Relaxed structures: HfSn3S2Se6

In HfSn3S2Se6, one Se atom in 18 (site 3 of 6) was replaced by P, As or I. All runs used one cell of 36 atoms, in which the atoms and the lattice relaxed.

P substituting for Se (site 3 of 6) in HfSn3S2Se6 (P3m1), 1 in 18, relaxed in PBE+D3(BJ) (VASP):
{"group": "P31m", "cell": {"a": 6.526, "c": 23.532}, "sites": [["Hf", "3c", 0, 0.3234, 0.4979], ["P", "1a", 0, 0, 0.4357], ["S", "3c", 0, 0.6622, 0.556], ["S", "3c", 0, 0.6685, 0.3224], ["Se", "1a", 0, 0, 0.192], ["Se", "1a", 0, 0, 0.6751], ["Se", "1a", 0, 0, 0.9333], ["Se", "2b", "1/3", "2/3", 0.1922], ["Se", "2b", "1/3", "2/3", 0.4317], ["Se", "2b", "1/3", "2/3", 0.6751], ["Se", "2b", "1/3", "2/3", 0.9333], ["Se", "3c", 0, 0.6665, 0.8126], ["Se", "3c", 0, 0.6666, 0.071], ["Sn", "3c", 0, 0.3332, 0.2608], ["Sn", "3c", 0, 0.3332, 0.7436], ["Sn", "3c", 0, 0.3334, 0.0021]]}

As substituting for Se (site 3 of 6) in HfSn3S2Se6 (P3m1), 1 in 18, relaxed in PBE+D3(BJ) (VASP):
{"group": "P31m", "cell": {"a": 6.534, "c": 23.548}, "sites": [["As", "1a", 0, 0, 0.4298], ["Hf", "3c", 0, 0.3294, 0.4983], ["S", "3c", 0, 0.6656, 0.5555], ["S", "3c", 0, 0.6682, 0.3225], ["Se", "1a", 0, 0, 0.1922], ["Se", "1a", 0, 0, 0.6757], ["Se", "1a", 0, 0, 0.9337], ["Se", "2b", "1/3", "2/3", 0.1922], ["Se", "2b", "1/3", "2/3", 0.4316], ["Se", "2b", "1/3", "2/3", 0.6757], ["Se", "2b", "1/3", "2/3", 0.9337], ["Se", "3c", 0, 0.6665, 0.813], ["Se", "3c", 0, 0.6666, 0.0711], ["Sn", "3c", 0, 0.3332, 0.7441], ["Sn", "3c", 0, 0.3333, 0.2607], ["Sn", "3c", 0, 0.3334, 0.0024]]}

I substituting for Se (site 3 of 6) in HfSn3S2Se6 (P3m1), 1 in 18, spin-polarized, relaxed in PBE+D3(BJ) (VASP):
{"group": "P31m", "cell": {"a": 6.541, "c": 24.185}, "sites": [["Hf", "3c", 0, 0.3584, 0.4934], ["I", "1a", 0, 0, 0.5709], ["S", "3c", 0, 0.6648, 0.6862], ["S", "3c", 0, 0.6812, 0.4395], ["Se", "1a", 0, 0, 0.0665], ["Se", "1a", 0, 0, 0.3193], ["Se", "1a", 0, 0, 0.813], ["Se", "2b", "1/3", "2/3", 0.0665], ["Se", "2b", "1/3", "2/3", 0.3194], ["Se", "2b", "1/3", "2/3", 0.5616], ["Se", "2b", "1/3", "2/3", 0.8131], ["Se", "3c", 0, 0.6666, 0.1858], ["Se", "3c", 0, 0.6667, 0.9327], ["Sn", "3c", 0, 0.3333, 0.9996], ["Sn", "3c", 0, 0.3333, 0.7468], ["Sn", "3c", 0, 0.3334, 0.2525]]}
